Relaxed structures: HfSTe

One point defect at a time was put into HfSTe: S vacancy; Hf vacancy. The perfect cell has 27 atoms. Its lattice was held, and the atoms relaxed.

A neutral S vacancy in HfSTe (P3m1), 27-atom cell, relaxed in PBE+D3(BJ) (GPAW):
{"group": "R3m", "cell": {"a": 11.213, "c": 18.725}, "sites": [["Hf", "9b", 0.2092, 0.4183, 0.5532], ["Hf", "9b", 0.2221, 0.4442, 0.8781], ["Hf", "9b", 0.2221, 0.4443, 0.2095], ["S", "3a", 0, 0, 0.1398], ["S", "3a", 0, 0, 0.4713], ["S", "18c", 0.0035, 0.3349, 0.4728], ["Te", "9b", 0.1055, 0.211, 0.6509], ["Te", "9b", 0.1094, 0.2188, 0.9775], ["Te", "9b", 0.1106, 0.5553, 0.9791]]}

A neutral Hf vacancy in HfSTe (P3m1), 27-atom cell, relaxed in PBE+D3(BJ) (GPAW):
{"group": "R3m", "cell": {"a": 11.213, "c": 18.725}, "sites": [["Hf", "3a", 0, 0, 0.4316], ["Hf", "3a", 0, 0, 0.7704], ["Hf", "18c", 0.003, 0.3286, 0.0982], ["S", "9b", 0.1008, 0.5504, 0.6956], ["S", "9b", 0.11, 0.2199, 0.698], ["S", "9b", 0.1108, 0.5554, 0.0308], ["Te", "9b", 0.216, 0.108, 0.2026], ["Te", "9b", 0.2204, 0.1102, 0.5371], ["Te", "9b", 0.2207, 0.4415, 0.5384]]}
